Relaxed structures: Hf3BN2

Biaxial strain was applied to Hf3BN2 in the (001) plane. Positive strain is tensile. Indices refer to the conventional cell of the ordered crystal (Immm). On the cubic axes of the simpler crystal in which B and N aren't told apart, (001) is of the type {110}. The atoms and the rest of the lattice relaxed, so that the only stress is the imposed one.

Hf3BN2 (Immm), relaxed in r2SCAN (our DFT code):
{"group": "Immm", "cell": {"a": 3.273, "b": 4.606, "c": 9.823}, "sites": [["B", "2d", 0, 0.5, 0], ["Hf", "2a", 0, 0, 0], ["Hf", "4i", 0, 0, 0.3318], ["N", "4j", 0, 0.5, 0.3347]]}

Hf3BN2 (Immm), relaxed in TM (VASP):
{"group": "Immm", "cell": {"a": 3.258, "b": 4.586, "c": 9.772}, "sites": [["B", "2d", 0, 0.5, 0], ["Hf", "2a", 0, 0, 0], ["Hf", "4i", 0, 0, 0.3309], ["N", "4j", 0, 0.5, 0.3349]]}

Hf3BN2 (Immm), relaxed in r2SCAN+rVV10 (our DFT code):
{"group": "Immm", "cell": {"a": 3.264, "b": 4.595, "c": 9.795}, "sites": [["B", "2d", 0, 0.5, 0], ["Hf", "2a", 0, 0, 0], ["Hf", "4i", 0, 0, 0.3315], ["N", "4j", 0, 0.5, 0.3348]]}

Hf3BN2 (Immm), relaxed in HSE03 (our DFT code):
{"group": "Immm", "cell": {"a": 3.273, "b": 4.61, "c": 9.824}, "sites": [["B", "2d", 0, 0.5, 0], ["Hf", "2a", 0, 0, 0], ["Hf", "4i", 0, 0, 0.3315], ["N", "4j", 0, 0.5, 0.3346]]}

Hf3BN2 (Immm), relaxed in HSE06 (our DFT code):
{"group": "Immm", "cell": {"a": 3.272, "b": 4.609, "c": 9.821}, "sites": [["B", "2d", 0, 0.5, 0], ["Hf", "2a", 0, 0, 0], ["Hf", "4i", 0, 0, 0.3317], ["N", "4j", 0, 0.5, 0.3347]]}

Hf3BN2 (Immm), relaxed in LDA (SIESTA):
{"group": "Immm", "cell": {"a": 3.229, "b": 4.538, "c": 9.68}, "sites": [["B", "2d", 0, 0.5, 0], ["Hf", "2a", 0, 0, 0], ["Hf", "4i", 0, 0, 0.3298], ["N", "4j", 0, 0.5, 0.3352]]}

Hf3BN2 (Immm), -0.75% biaxial strain in the (001) plane, relaxed in r2SCAN (our DFT code):
{"group": "Immm", "cell": {"a": 3.249, "b": 4.571, "c": 9.861}, "sites": [["B", "2d", 0, 0.5, 0], ["Hf", "2a", 0, 0, 0], ["Hf", "4i", 0, 0, 0.3319], ["N", "4j", 0, 0.5, 0.3346]]}

Hf3BN2 (Immm), -0.75% biaxial strain in the (001) plane, relaxed in PBEsol (our DFT code):
{"group": "Immm", "cell": {"a": 3.23, "b": 4.542, "c": 9.797}, "sites": [["B", "2d", 0, 0.5, 0], ["Hf", "2a", 0, 0, 0], ["Hf", "4i", 0, 0, 0.3302], ["N", "4j", 0, 0.5, 0.335]]}

Hf3BN2 (Immm), -0.75% biaxial strain in the (001) plane, relaxed in r2SCAN+rVV10 (our DFT code):
{"group": "Immm", "cell": {"a": 3.24, "b": 4.56, "c": 9.834}, "sites": [["B", "2d", 0, 0.5, 0], ["Hf", "2a", 0, 0, 0], ["Hf", "4i", 0, 0, 0.3316], ["N", "4j", 0, 0.5, 0.3347]]}

Hf3BN2 (Immm), -0.75% biaxial strain in the (001) plane, relaxed in HSE03 (our DFT code):
{"group": "Immm", "cell": {"a": 3.249, "b": 4.576, "c": 9.861}, "sites": [["B", "2d", 0, 0.5, 0], ["Hf", "2a", 0, 0, 0], ["Hf", "4i", 0, 0, 0.3316], ["N", "4j", 0, 0.5, 0.3345]]}

Hf3BN2 (Immm), -1.5% biaxial strain in the (001) plane, relaxed in r2SCAN (our DFT code):
{"group": "Immm", "cell": {"a": 3.224, "b": 4.537, "c": 9.902}, "sites": [["B", "2d", 0, 0.5, 0], ["Hf", "2a", 0, 0, 0], ["Hf", "4i", 0, 0, 0.3319], ["N", "4j", 0, 0.5, 0.3345]]}

Hf3BN2 (Immm), -1.5% biaxial strain in the (001) plane, relaxed in PBEsol (our DFT code):
{"group": "Immm", "cell": {"a": 3.205, "b": 4.508, "c": 9.84}, "sites": [["B", "2d", 0, 0.5, 0], ["Hf", "2a", 0, 0, 0], ["Hf", "4i", 0, 0, 0.3301], ["N", "4j", 0, 0.5, 0.3349]]}

Hf3BN2 (Immm), -1.5% biaxial strain in the (001) plane, relaxed in r2SCAN+rVV10 (our DFT code):
{"group": "Immm", "cell": {"a": 3.215, "b": 4.526, "c": 9.874}, "sites": [["B", "2d", 0, 0.5, 0], ["Hf", "2a", 0, 0, 0], ["Hf", "4i", 0, 0, 0.3316], ["N", "4j", 0, 0.5, 0.3346]]}

Hf3BN2 (Immm), -1.5% biaxial strain in the (001) plane, relaxed in HSE03 (our DFT code):
{"group": "Immm", "cell": {"a": 3.224, "b": 4.541, "c": 9.899}, "sites": [["B", "2d", 0, 0.5, 0], ["Hf", "2a", 0, 0, 0], ["Hf", "4i", 0, 0, 0.3316], ["N", "4j", 0, 0.5, 0.3344]]}

Hf3BN2 (Immm), -2.25% biaxial strain in the (001) plane, relaxed in r2SCAN (our DFT code):
{"group": "Immm", "cell": {"a": 3.2, "b": 4.502, "c": 9.945}, "sites": [["B", "2d", 0, 0.5, 0], ["Hf", "2a", 0, 0, 0], ["Hf", "4i", 0, 0, 0.3319], ["N", "4j", 0, 0.5, 0.3344]]}

Hf3BN2 (Immm), -2.25% biaxial strain in the (001) plane, relaxed in PBEsol (our DFT code):
{"group": "Immm", "cell": {"a": 3.181, "b": 4.473, "c": 9.886}, "sites": [["B", "2d", 0, 0.5, 0], ["Hf", "2a", 0, 0, 0], ["Hf", "4i", 0, 0, 0.3301], ["N", "4j", 0, 0.5, 0.3348]]}

Hf3BN2 (Immm), -2.25% biaxial strain in the (001) plane, relaxed in TM (VASP):
{"group": "Immm", "cell": {"a": 3.185, "b": 4.483, "c": 9.901}, "sites": [["B", "2d", 0, 0.5, 0], ["Hf", "2a", 0, 0, 0], ["Hf", "4i", 0, 0, 0.3309], ["N", "4j", 0, 0.5, 0.3346]]}

Hf3BN2 (Immm), -2.25% biaxial strain in the (001) plane, relaxed in r2SCAN+rVV10 (our DFT code):
{"group": "Immm", "cell": {"a": 3.191, "b": 4.491, "c": 9.917}, "sites": [["B", "2d", 0, 0.5, 0], ["Hf", "2a", 0, 0, 0], ["Hf", "4i", 0, 0, 0.3316], ["N", "4j", 0, 0.5, 0.3345]]}

Hf3BN2 (Immm), -2.25% biaxial strain in the (001) plane, relaxed in HSE03 (our DFT code):
{"group": "Immm", "cell": {"a": 3.2, "b": 4.507, "c": 9.94}, "sites": [["B", "2d", 0, 0.5, 0], ["Hf", "2a", 0, 0, 0], ["Hf", "4i", 0, 0, 0.3316], ["N", "4j", 0, 0.5, 0.3344]]}

Hf3BN2 (Immm), -2.25% biaxial strain in the (001) plane, relaxed in HSE06 (our DFT code):
{"group": "Immm", "cell": {"a": 3.199, "b": 4.506, "c": 9.935}, "sites": [["B", "2d", 0, 0.5, 0], ["Hf", "2a", 0, 0, 0], ["Hf", "4i", 0, 0, 0.3317], ["N", "4j", 0, 0.5, 0.3344]]}

Hf3BN2 (Immm), -2.25% biaxial strain in the (001) plane, relaxed in LDA (SIESTA):
{"group": "Immm", "cell": {"a": 3.156, "b": 4.436, "c": 9.814}, "sites": [["B", "2d", 0, 0.5, 0], ["Hf", "2a", 0, 0, 0], ["Hf", "4i", 0, 0, 0.3297], ["N", "4j", 0, 0.5, 0.335]]}

Hf3BN2 (Immm), -2.25% biaxial strain in the (001) plane, other dimensions held, relaxed in r2SCAN (our DFT code):
{"group": "Immm", "cell": {"a": 3.2, "b": 4.502, "c": 9.823}, "sites": [["B", "2d", 0, 0.5, 0], ["Hf", "2a", 0, 0, 0], ["Hf", "4i", 0, 0, 0.3316], ["N", "4j", 0, 0.5, 0.3346]]}

Hf3BN2 (Immm), -2.25% biaxial strain in the (001) plane, other dimensions held, relaxed in PBEsol (our DFT code):
{"group": "Immm", "cell": {"a": 3.181, "b": 4.473, "c": 9.757}, "sites": [["B", "2d", 0, 0.5, 0], ["Hf", "2a", 0, 0, 0], ["Hf", "4i", 0, 0, 0.3299], ["N", "4j", 0, 0.5, 0.3351]]}

Hf3BN2 (Immm), -2.25% biaxial strain in the (001) plane, other dimensions held, relaxed in r2SCAN+rVV10 (our DFT code):
{"group": "Immm", "cell": {"a": 3.191, "b": 4.491, "c": 9.795}, "sites": [["B", "2d", 0, 0.5, 0], ["Hf", "2a", 0, 0, 0], ["Hf", "4i", 0, 0, 0.3313], ["N", "4j", 0, 0.5, 0.3347]]}

Hf3BN2 (Immm), -2.25% biaxial strain in the (001) plane, other dimensions held, relaxed in HSE03 (our DFT code):
{"group": "Immm", "cell": {"a": 3.2, "b": 4.507, "c": 9.824}, "sites": [["B", "2d", 0, 0.5, 0], ["Hf", "2a", 0, 0, 0], ["Hf", "4i", 0, 0, 0.3313], ["N", "4j", 0, 0.5, 0.3346]]}
